Relaxed structures: ZrN

One point defect at a time was put into ZrN: N vacancy; Zr vacancy. The perfect cell has 36 atoms. Its lattice was held, and the atoms relaxed.

A neutral Zr vacancy in ZrN (P63/mmc), 36-atom cell, relaxed in PBEsol (VASP):
{"group": "R3m", "cell": {"a": 9.495, "c": 16.323}, "sites": [["N", "9b", 0.0993, 0.5496, 0.3913], ["N", "9b", 0.0998, 0.5499, 0.219], ["N", "9b", 0.1077, 0.5539, 0.0544], ["N", "9b", 0.1079, 0.5539, 0.89], ["N", "9b", 0.1099, 0.5549, 0.556], ["N", "9b", 0.1107, 0.5554, 0.7228], ["Zr", "3a", 0, 0, 0.3069], ["Zr", "3a", 0, 0, 0.9715], ["Zr", "9b", 0.2173, 0.1086, 0.8024], ["Zr", "9b", 0.2181, 0.1091, 0.4742], ["Zr", "9b", 0.2197, 0.1098, 0.1402], ["Zr", "18c", 0.0024, 0.3402, 0.3052]]}
